Relaxed structures: ErRePt4

In ErRePt4, every Pt atom was replaced by Ni, Ag, Ir or Au. Each began in the structure of ErRePt4, and the atoms and the lattice relaxed within its symmetry.

ErReAu4 (F-43m), held on the lattice of ErRePt4, spin-polarized, relaxed in PBEsol (VASP):
{"group": "F-43m", "cell": {"a": 7.383}, "sites": [["Au", "16e", 0.1246, 0.1246, 0.6246], ["Er", "4a", 0, 0, 0], ["Re", "4c", 0.25, 0.25, 0.25]]}
